Relaxed structures: Y2Ni2BiSb

Biaxial strain was applied to Y2Ni2BiSb in the (0001) plane. Positive strain is tensile. Indices refer to the conventional cell of the ordered crystal (R3m). On the cubic axes of the simpler crystal in which Sb and Bi aren't told apart, (0001) is of the type {111}. The atoms and the rest of the lattice relaxed, so that the only stress is the imposed one.

Y2Ni2BiSb (R3m), relaxed in PBEsol (VASP):
{"group": "R3m", "cell": {"a": 4.475, "c": 21.94}, "sites": [["Bi", "3a", 0, 0, 0.0001], ["Ni", "3a", 0, 0, 0.3772], ["Ni", "3a", 0, 0, 0.8731], ["Sb", "3a", 0, 0, 0.4998], ["Y", "3a", 0, 0, 0.2488], ["Y", "3a", 0, 0, 0.7511]]}

Y2Ni2BiSb (R3m), -3% biaxial strain in the (0001) plane, relaxed in PBEsol (VASP):
{"group": "R3m", "cell": {"a": 4.341, "c": 22.51}, "sites": [["Bi", "3a", 0, 0, 0.9997], ["Ni", "3a", 0, 0, 0.3769], ["Ni", "3a", 0, 0, 0.872], ["Sb", "3a", 0, 0, 0.4997], ["Y", "3a", 0, 0, 0.2496], ["Y", "3a", 0, 0, 0.7521]]}

Y2Ni2BiSb (R3m), -1.5% biaxial strain in the (0001) plane, relaxed in PBEsol (VASP):
{"group": "R3m", "cell": {"a": 4.408, "c": 22.205}, "sites": [["Bi", "3a", 0, 0, 0.0002], ["Ni", "3a", 0, 0, 0.1274], ["Ni", "3a", 0, 0, 0.6229], ["Sb", "3a", 0, 0, 0.5003], ["Y", "3a", 0, 0, 0.2484], ["Y", "3a", 0, 0, 0.7508]]}

Y2Ni2BiSb (R3m), +1.5% biaxial strain in the (0001) plane, relaxed in PBEsol (VASP):
{"group": "R3m", "cell": {"a": 4.542, "c": 21.698}, "sites": [["Bi", "3a", 0, 0, 0.0003], ["Ni", "3a", 0, 0, 0.3773], ["Ni", "3a", 0, 0, 0.8734], ["Sb", "3a", 0, 0, 0.4999], ["Y", "3a", 0, 0, 0.2483], ["Y", "3a", 0, 0, 0.7506]]}

Y2Ni2BiSb (R3m), +3% biaxial strain in the (0001) plane, relaxed in PBEsol (VASP):
{"group": "R3m", "cell": {"a": 4.609, "c": 21.475}, "sites": [["Bi", "3a", 0, 0, 0.0007], ["Ni", "3a", 0, 0, 0.3774], ["Ni", "3a", 0, 0, 0.8738], ["Sb", "3a", 0, 0, 0.5001], ["Y", "3a", 0, 0, 0.2478], ["Y", "3a", 0, 0, 0.7501]]}

Y2Ni2BiSb (R3m), +3% biaxial strain in the (0001) plane, other dimensions held, relaxed in PBEsol (VASP):
{"group": "R3m", "cell": {"a": 4.609, "c": 21.94}, "sites": [["Bi", "3a", 0, 0, 0.0004], ["Ni", "3a", 0, 0, 0.3775], ["Ni", "3a", 0, 0, 0.8735], ["Sb", "3a", 0, 0, 0.4998], ["Y", "3a", 0, 0, 0.2482], ["Y", "3a", 0, 0, 0.7507]]}
